Relaxed structures: YZr2N3

In YZr2N3, every Zr atom was replaced by Ti, Sn or Hf. Each began in the structure of YZr2N3, and the atoms and the lattice relaxed within its symmetry.

YZr2N3 (I4/mmm), relaxed in rev-vdW-DF2 (VASP):
{"group": "I4/mmm", "cell": {"a": 3.304, "c": 13.981}, "sites": [["N", "2b", 0, 0, 0.5], ["N", "4e", 0, 0, 0.1709], ["Y", "2a", 0, 0, 0], ["Zr", "4e", 0, 0, 0.3324]]}

YZr2N3 (I4/mmm), relaxed in MS0 (VASP):
{"group": "I4/mmm", "cell": {"a": 3.309, "c": 14.013}, "sites": [["N", "2b", 0, 0, 0.5], ["N", "4e", 0, 0, 0.1709], ["Y", "2a", 0, 0, 0], ["Zr", "4e", 0, 0, 0.3317]]}

YZr2N3 (I4/mmm), relaxed in optB88-vdW (CP2K):
{"group": "I4/mmm", "cell": {"a": 3.327, "c": 14.082}, "sites": [["N", "2b", 0, 0, 0.5], ["N", "4e", 0, 0, 0.1708], ["Y", "2a", 0, 0, 0], ["Zr", "4e", 0, 0, 0.3322]]}

YTi2N3 (I4/mmm), relaxed in rev-vdW-DF2 (VASP):
{"group": "I4/mmm", "cell": {"a": 3.185, "c": 13.268}, "sites": [["N", "2b", 0, 0, 0.5], ["N", "4e", 0, 0, 0.1762], ["Ti", "4e", 0, 0, 0.3278], ["Y", "2a", 0, 0, 0]]}

YTi2N3 (I4/mmm), relaxed in r2SCAN+SOC (our DFT code):
{"group": "I4/mmm", "cell": {"a": 3.191, "c": 13.296}, "sites": [["N", "2b", 0, 0, 0.5], ["N", "4e", 0, 0, 0.1766], ["Ti", "4e", 0, 0, 0.327], ["Y", "2a", 0, 0, 0]]}

YTi2N3 (I4/mmm), relaxed in MS0 (VASP):
{"group": "I4/mmm", "cell": {"a": 3.19, "c": 13.326}, "sites": [["N", "2b", 0, 0, 0.5], ["N", "4e", 0, 0, 0.1759], ["Ti", "4e", 0, 0, 0.3275], ["Y", "2a", 0, 0, 0]]}

YTi2N3 (I4/mmm), relaxed in HSE06 (our DFT code):
{"group": "I4/mmm", "cell": {"a": 3.171, "c": 13.244}, "sites": [["N", "2b", 0, 0, 0.5], ["N", "4e", 0, 0, 0.1769], ["Ti", "4e", 0, 0, 0.3268], ["Y", "2a", 0, 0, 0]]}

YSn2N3 (I4/mmm), unstable to distortion according to a learned potential, relaxed in rev-vdW-DF2 (VASP):
{"group": "I4/mmm", "cell": {"a": 3.415, "c": 14.89}, "sites": [["N", "2b", 0, 0, 0.5], ["N", "4e", 0, 0, 0.1654], ["Sn", "4e", 0, 0, 0.3339], ["Y", "2a", 0, 0, 0]]}

YSn2N3 (I4/mmm), unstable to distortion according to a learned potential, relaxed in r2SCAN+SOC (our DFT code):
{"group": "I4/mmm", "cell": {"a": 3.415, "c": 14.836}, "sites": [["N", "2b", 0, 0, 0.5], ["N", "4e", 0, 0, 0.1667], ["Sn", "4e", 0, 0, 0.3332], ["Y", "2a", 0, 0, 0]]}

YSn2N3 (I4/mmm), unstable to distortion according to a learned potential, relaxed in MS0 (VASP):
{"group": "I4/mmm", "cell": {"a": 3.418, "c": 14.795}, "sites": [["N", "2b", 0, 0, 0.5], ["N", "4e", 0, 0, 0.1674], ["Sn", "4e", 0, 0, 0.3323], ["Y", "2a", 0, 0, 0]]}

YSn2N3 (I4/mmm), unstable to distortion according to a learned potential, relaxed in HSE06 (our DFT code):
{"group": "I4/mmm", "cell": {"a": 3.407, "c": 14.742}, "sites": [["N", "2b", 0, 0, 0.5], ["N", "4e", 0, 0, 0.1682], ["Sn", "4e", 0, 0, 0.3324], ["Y", "2a", 0, 0, 0]]}

YHf2N3 (I4/mmm), relaxed in r2SCAN (our DFT code) (doubtful):
{"group": "I4/mmm", "cell": {"a": 3.284, "c": 13.854}, "sites": [["Hf", "4e", 0, 0, 0.3337], ["N", "2b", 0, 0, 0.5], ["N", "4e", 0, 0, 0.1733], ["Y", "2a", 0, 0, 0]]}

YHf2N3 (I4/mmm), relaxed in rev-vdW-DF2 (VASP):
{"group": "I4/mmm", "cell": {"a": 3.275, "c": 13.825}, "sites": [["Hf", "4e", 0, 0, 0.3339], ["N", "2b", 0, 0, 0.5], ["N", "4e", 0, 0, 0.1731], ["Y", "2a", 0, 0, 0]]}

YHf2N3 (I4/mmm), relaxed in r2SCAN+SOC (our DFT code):
{"group": "I4/mmm", "cell": {"a": 3.283, "c": 13.849}, "sites": [["Hf", "4e", 0, 0, 0.3337], ["N", "2b", 0, 0, 0.5], ["N", "4e", 0, 0, 0.1734], ["Y", "2a", 0, 0, 0]]}

YHf2N3 (I4/mmm), relaxed in MS0 (VASP):
{"group": "I4/mmm", "cell": {"a": 3.273, "c": 13.805}, "sites": [["Hf", "4e", 0, 0, 0.333], ["N", "2b", 0, 0, 0.5], ["N", "4e", 0, 0, 0.1734], ["Y", "2a", 0, 0, 0]]}

YHf2N3 (I4/mmm), relaxed in HSE06 (our DFT code):
{"group": "I4/mmm", "cell": {"a": 3.279, "c": 13.825}, "sites": [["Hf", "4e", 0, 0, 0.3334], ["N", "2b", 0, 0, 0.5], ["N", "4e", 0, 0, 0.173], ["Y", "2a", 0, 0, 0]]}

YHf2N3 (I4/mmm), relaxed in optB88-vdW (CP2K):
{"group": "I4/mmm", "cell": {"a": 3.29, "c": 13.872}, "sites": [["Hf", "4e", 0, 0, 0.3338], ["N", "2b", 0, 0, 0.5], ["N", "4e", 0, 0, 0.1738], ["Y", "2a", 0, 0, 0]]}

YTi2N3 (I4/mmm), held on the lattice of YZr2N3, relaxed in rev-vdW-DF2 (VASP):
{"group": "I4/mmm", "cell": {"a": 3.304, "c": 13.981}, "sites": [["N", "2b", 0, 0, 0.5], ["N", "4e", 0, 0, 0.1781], ["Ti", "4e", 0, 0, 0.3228], ["Y", "2a", 0, 0, 0]]}

YTi2N3 (I4/mmm), held on the lattice of YZr2N3, relaxed in r2SCAN+SOC (our DFT code):
{"group": "I4/mmm", "cell": {"a": 3.311, "c": 14.013}, "sites": [["N", "2b", 0, 0, 0.5], ["N", "4e", 0, 0, 0.1788], ["Ti", "4e", 0, 0, 0.3219], ["Y", "2a", 0, 0, 0]]}

YTi2N3 (I4/mmm), held on the lattice of YZr2N3, relaxed in MS0 (VASP):
{"group": "I4/mmm", "cell": {"a": 3.309, "c": 14.013}, "sites": [["N", "2b", 0, 0, 0.5], ["N", "4e", 0, 0, 0.1775], ["Ti", "4e", 0, 0, 0.3229], ["Y", "2a", 0, 0, 0]]}

YTi2N3 (I4/mmm), held on the lattice of YZr2N3, relaxed in HSE06 (our DFT code):
{"group": "I4/mmm", "cell": {"a": 3.296, "c": 13.951}, "sites": [["N", "2b", 0, 0, 0.5], ["N", "4e", 0, 0, 0.1793], ["Ti", "4e", 0, 0, 0.3216], ["Y", "2a", 0, 0, 0]]}
